Crystal record: FeTlAl (I4mm)

FeTlAl was modelled from FeGaAl (I4mm) by replacing Ga by Ge, then replacing Ge by Tl.

Method
The geometry is from PBEsol (VASP, 500 eV cutoff) under symmetry constraints. Single-point runs followed with the hybrid HSE06 (VASP).

Computing times, on virtual CPUs of a shared Intel Xeon server
Method | k-points | One run
PBEsol (VASP) | 13×13×13 | not given
MGGAC (VASP) | 13×13×13 | not given
r2SCAN (GPAW) | 13×13×13 | 5.1 min on 8 CPUs
HSE06 (VASP) | 10×10×10 | not given
PBEsol+DMFT (w2dynamics) | 18×18×18 | not given
One run is the wall time to compute the 3-atom cell from scratch, at fixed geometry with those k-points, plus any analysis of its bands, orbitals and charges, which differs between methods. HSE06 (VASP) takes its exact exchange from every second k-point along each axis. DMFT's k-points and times are for primitive cells, which can have fewer atoms, and one run covers its bands and all the iterations of its loop.

The cell's proportions changed by 23% as it relaxed. The anisotropy is the energy with the spins across an axis, as a mean over such directions, less that with them along it. Here that axis is the crystal's main axis of symmetry. It is the spin-orbit part alone, with no dipolar or shape energy, for a perfectly ordered crystal at 0 K, from the magnetic force theorem on a finer k-mesh than the one listed (in the first method, 21×21×21). In tests on 17 metals, PBEsol gave the measured sign for 16, but came within a factor of two for only 10. HSE06 tends to make a metal's bands too wide and its moments too large, so a GGA is often nearer to measurement. Bulk FeTlAl was computed with parallel spins. At its relaxed geometry under PBEsol, the lower of two antiparallel starts ends within 15 meV per magnetic atom, so the true order is left open.

Structure
The crystal is tetragonal (I4mm). Its primitive cell in fractional coordinates:
a, b, c = 3.165, 3.165, 5.347 Å; α, β, γ = 107.22°, 72.78°, 90°
Al 0.6277 0.3723 0.7446
Fe 0.0269 0.9731 0.9461
Tl 0.3401 0.6599 0.3199

Properties
Formation energy (eV/atom): PBEsol gives 0.271
Spin moment per atom (μB): PBEsol gives 0.40, HSE06 gives 0.82
Volume per atom (Å³): PBEsol gives 16.22
Magnetocrystalline anisotropy (positive for an easy axis), in meV/atom: PBEsol gives 0.096

It has no band gap in PBEsol, and the states at the Fermi level are mainly Fe d. It has none in HSE06 either. In GPAW, PBEsol gives a magnetocrystalline anisotropy (positive for an easy axis) of 0.069 meV/atom. With levels on about a quarter more k-points along each axis than its usual fine mesh, PBEsol gives a magnetocrystalline anisotropy (positive for an easy axis) of 0.108 meV/atom. LDA in the program GPAW disagrees on the spin moment per atom, giving 0.00 μB. Dynamical mean-field theory (PBEsol+DMFT in w2dynamics; U = 6.6 eV and J = 0.82 eV on Fe d) describes the paramagnet at 600 K. Such results depend on U and J. The paramagnet is a metal whose quasiparticles are damped, so its mass enhancement is rough. It has a mass enhancement of 2.4 and unscreened d moments of up to 0.8 μB.

Stability
At 0 K, the machine-learned potential PET-OMat-S finds no imaginary vibration in a supercell of 12 atoms. In PBEsol it is unstable against its elements.